Relaxed structures: Nb3Al

In Nb3Al, one Nb atom in 24 was replaced by Zn, Y or Ir. All runs used one cell of 32 atoms, in which the atoms and the lattice relaxed.

Zn substituting for Nb in Nb3Al (Pm-3n), 1 in 24, relaxed in r2SCAN:
{"group": "I-4m2", "cell": {"a": 10.334, "c": 10.39}, "sites": [["Al", "8i", 0, 0.2481, 0.3725], ["Al", "8i", 0, 0.2514, 0.879], ["Nb", "2a", 0, 0, 0], ["Nb", "2b", 0, 0, 0.5], ["Nb", "2c", 0, 0.5, 0.25], ["Nb", "4e", 0, 0, 0.2418], ["Nb", "4f", 0, 0.5, 0.0091], ["Nb", "16j", 0.1213, 0.2481, 0.6224], ["Nb", "16j", 0.129, 0.2504, 0.1248], ["Zn", "2d", 0, 0.5, 0.75]]}

Zn substituting for Nb in Nb3Al (Pm-3n), 1 in 24, relaxed in PBEsol:
{"group": "I-4m2", "cell": {"a": 10.254, "c": 10.316}, "sites": [["Al", "8i", 0, 0.2486, 0.373], ["Al", "8i", 0, 0.2509, 0.8783], ["Nb", "2a", 0, 0, 0], ["Nb", "2b", 0, 0, 0.5], ["Nb", "2c", 0, 0.5, 0.25], ["Nb", "4e", 0, 0, 0.2435], ["Nb", "4f", 0, 0.5, 0.0081], ["Nb", "16j", 0.1219, 0.2482, 0.6227], ["Nb", "16j", 0.1278, 0.2503, 0.1246], ["Zn", "2d", 0, 0.5, 0.75]]}

Zn substituting for Nb in Nb3Al (Pm-3n), 1 in 24, relaxed in HSE06:
{"group": "I-4m2", "cell": {"a": 10.309, "c": 10.351}, "sites": [["Al", "8i", 0, 0.2471, 0.3718], ["Al", "8i", 0, 0.2515, 0.8802], ["Nb", "2a", 0, 0, 0], ["Nb", "2b", 0, 0, 0.5], ["Nb", "2c", 0, 0.5, 0.25], ["Nb", "4e", 0, 0, 0.239], ["Nb", "4f", 0, 0.5, 0.0116], ["Nb", "16j", 0.12, 0.2473, 0.6214], ["Nb", "16j", 0.1309, 0.2505, 0.1253], ["Zn", "2d", 0, 0.5, 0.75]]}

Zn substituting for Nb in Nb3Al (Pm-3n), 1 in 24, relaxed in HISS:
{"group": "I-4m2", "cell": {"a": 10.304, "c": 10.337}, "sites": [["Al", "8i", 0, 0.2466, 0.3715], ["Al", "8i", 0, 0.2519, 0.8808], ["Nb", "2a", 0, 0, 0], ["Nb", "2b", 0, 0, 0.5], ["Nb", "2c", 0, 0.5, 0.25], ["Nb", "4e", 0, 0, 0.2377], ["Nb", "4f", 0, 0.5, 0.0122], ["Nb", "16j", 0.1193, 0.2474, 0.6212], ["Nb", "16j", 0.1317, 0.2503, 0.1252], ["Zn", "2d", 0, 0.5, 0.75]]}

Y substituting for Nb in Nb3Al (Pm-3n), 1 in 24, relaxed in r2SCAN:
{"group": "I-4m2", "cell": {"a": 10.431, "c": 10.454}, "sites": [["Al", "8i", 0, 0.244, 0.8804], ["Al", "8i", 0, 0.2475, 0.3705], ["Nb", "2a", 0, 0, 0], ["Nb", "2b", 0, 0, 0.5], ["Nb", "2c", 0, 0.5, 0.25], ["Nb", "4e", 0, 0, 0.2454], ["Nb", "4f", 0, 0.5, 0.0165], ["Nb", "16j", 0.1229, 0.2435, 0.6167], ["Nb", "16j", 0.1291, 0.2493, 0.1267], ["Y", "2d", 0, 0.5, 0.75]]}

Y substituting for Nb in Nb3Al (Pm-3n), 1 in 24, relaxed in PBEsol:
{"group": "I-4m2", "cell": {"a": 10.344, "c": 10.367}, "sites": [["Al", "8i", 0, 0.2439, 0.8792], ["Al", "8i", 0, 0.2486, 0.3713], ["Nb", "2a", 0, 0, 0], ["Nb", "2b", 0, 0, 0.5], ["Nb", "2c", 0, 0.5, 0.25], ["Nb", "4e", 0, 0, 0.2475], ["Nb", "4f", 0, 0.5, 0.0136], ["Nb", "16j", 0.1241, 0.2441, 0.6172], ["Nb", "16j", 0.1274, 0.2491, 0.1266], ["Y", "2d", 0, 0.5, 0.75]]}

Y substituting for Nb in Nb3Al (Pm-3n), 1 in 24, relaxed in HSE06:
{"group": "I-4m2", "cell": {"a": 10.398, "c": 10.433}, "sites": [["Al", "8i", 0, 0.2443, 0.8821], ["Al", "8i", 0, 0.2462, 0.3692], ["Nb", "2a", 0, 0, 0], ["Nb", "2b", 0, 0, 0.5], ["Nb", "2c", 0, 0.5, 0.25], ["Nb", "4e", 0, 0, 0.2418], ["Nb", "4f", 0, 0.5, 0.0198], ["Nb", "16j", 0.1207, 0.2425, 0.6157], ["Nb", "16j", 0.1313, 0.2497, 0.1268], ["Y", "2d", 0, 0.5, 0.75]]}

Y substituting for Nb in Nb3Al (Pm-3n), 1 in 24, relaxed in HISS:
{"group": "I-4m2", "cell": {"a": 10.392, "c": 10.428}, "sites": [["Al", "8i", 0, 0.2446, 0.8831], ["Al", "8i", 0, 0.2456, 0.3685], ["Nb", "2a", 0, 0, 0], ["Nb", "2b", 0, 0, 0.5], ["Nb", "2c", 0, 0.5, 0.25], ["Nb", "4e", 0, 0, 0.24], ["Nb", "4f", 0, 0.5, 0.0213], ["Nb", "16j", 0.1186, 0.2418, 0.6162], ["Nb", "16j", 0.1323, 0.2499, 0.1263], ["Y", "2d", 0, 0.5, 0.75]]}

Ir substituting for Nb in Nb3Al (Pm-3n), 1 in 24, relaxed in r2SCAN:
{"group": "I-4m2", "cell": {"a": 10.304, "c": 10.374}, "sites": [["Al", "8i", 0, 0.2493, 0.3739], ["Al", "8i", 0, 0.2553, 0.8761], ["Ir", "2d", 0, 0.5, 0.75], ["Nb", "2a", 0, 0, 0], ["Nb", "2b", 0, 0, 0.5], ["Nb", "2c", 0, 0.5, 0.25], ["Nb", "4e", 0, 0, 0.242], ["Nb", "4f", 0, 0.5, 0.0031], ["Nb", "16j", 0.1213, 0.2501, 0.626], ["Nb", "16j", 0.1279, 0.2512, 0.1237]]}

Ir substituting for Nb in Nb3Al (Pm-3n), 1 in 24, relaxed in PBEsol:
{"group": "I-4m2", "cell": {"a": 10.229, "c": 10.298}, "sites": [["Al", "8i", 0, 0.2496, 0.3745], ["Al", "8i", 0, 0.2544, 0.8755], ["Ir", "2d", 0, 0.5, 0.75], ["Nb", "2a", 0, 0, 0], ["Nb", "2b", 0, 0, 0.5], ["Nb", "2c", 0, 0.5, 0.25], ["Nb", "4e", 0, 0, 0.2445], ["Nb", "4f", 0, 0.5, 0.0022], ["Nb", "16j", 0.1223, 0.2504, 0.626], ["Nb", "16j", 0.1269, 0.2511, 0.1238]]}

Ir substituting for Nb in Nb3Al (Pm-3n), 1 in 24, relaxed in HSE06:
{"group": "I-4m2", "cell": {"a": 10.281, "c": 10.313}, "sites": [["Al", "8i", 0, 0.2486, 0.3732], ["Al", "8i", 0, 0.2566, 0.8773], ["Ir", "2d", 0, 0.5, 0.75], ["Nb", "2a", 0, 0, 0], ["Nb", "2b", 0, 0, 0.5], ["Nb", "2c", 0, 0.5, 0.25], ["Nb", "4e", 0, 0, 0.2383], ["Nb", "4f", 0, 0.5, 0.0065], ["Nb", "16j", 0.1199, 0.2499, 0.6256], ["Nb", "16j", 0.1308, 0.2508, 0.1242]]}

Ir substituting for Nb in Nb3Al (Pm-3n), 1 in 24, relaxed in HISS:
{"group": "I-4m2", "cell": {"a": 10.281, "c": 10.29}, "sites": [["Al", "8i", 0, 0.248, 0.3728], ["Al", "8i", 0, 0.2575, 0.8781], ["Ir", "2d", 0, 0.5, 0.75], ["Nb", "2a", 0, 0, 0], ["Nb", "2b", 0, 0, 0.5], ["Nb", "2c", 0, 0.5, 0.25], ["Nb", "4e", 0, 0, 0.2366], ["Nb", "4f", 0, 0.5, 0.0079], ["Nb", "16j", 0.119, 0.2502, 0.6256], ["Nb", "16j", 0.1326, 0.2504, 0.1246]]}
